Relaxed structures: ZnGa2O4

In ZnGa2O4, every Ga atom was replaced by Al, Sc or In. Each began in the structure of ZnGa2O4, and the atoms and the lattice relaxed within its symmetry.

ZnSc2O4 (Fd-3m), relaxed in PBE (VASP):
{"group": "Fd-3m", "origin": 2, "cell": {"a": 8.819}, "sites": [["O", "32e", 0.0092, 0.0092, 0.2408], ["Sc", "16c", 0, 0, 0], ["Zn", "8b", 0.125, 0.125, 0.625]]}

ZnIn2O4 (Fd-3m), held on the lattice of ZnGa2O4, relaxed in PBE (VASP):
{"group": "Fd-3m", "origin": 2, "cell": {"a": 8.464}, "sites": [["In", "16c", 0, 0, 0], ["O", "32e", 0.0031, 0.0031, 0.2469], ["Zn", "8b", 0.125, 0.125, 0.625]]}
